Crystal record: CaLaAl8 (Cmmm)

This crystal was derived from SrEuAl8 (Cmmm; itself made from EuAl4 by substitution) by replacing Sr by Ca, then replacing Eu by La.

VASP relaxed the cell in PBE, with PBE PAW potentials (Al, Ca_sv, La), a 500 eV cutoff, Gaussian smearing of 0.1 eV. A copy was also relaxed with the machine-learned potential PET-OMat-S.

Computing times, on virtual CPUs of a shared server
Method | k-points | One run
PBE (VASP) | 6×6×5 | 87 s on 2 CPUs
r2SCAN (VASP) | 6×6×5 | 8.2 min on 2 CPUs
PET-OMat-S | n/a | under 1 s on 1 CPU
One run is the wall time to compute the 10-atom cell from scratch, at fixed geometry with those k-points, plus any analysis of its bands, orbitals and charges, which differs between methods.

The density of states is a broadened average over interpolated bands, and can be 20% or more from the value at the Fermi level itself.

Method | Formation energy (eV/atom) | Volume per atom (Å³) | Bulk modulus (GPa) | Density of states at E_F (states/eV per atom)
PBE | −0.272 | 21.34 | n/a | 0.48
PET-OMat-S | −0.277 | 21.29 | 62 | n/a

It has no band gap in PBE.

At 0 K, PET-OMat-S finds no imaginary vibration in a supercell of 80 atoms.

data_CaLaAl8
_symmetry_space_group_name_H-M 'Cmmm'
_symmetry_Int_Tables_number 65
_cell_length_a 6.19
_cell_length_b 11.135
_cell_length_c 6.192
_cell_angle_alpha 90
_cell_angle_beta 90
_cell_angle_gamma 90
loop_
_atom_site_label
_atom_site_fract_x
_atom_site_fract_y
_atom_site_fract_z
Al1 0.25 0.25 0.2514
Al2 0 0.3849 0
Al3 0 0.1145 0.5
Ca1 0 0 0
La1 0 0.5 0.5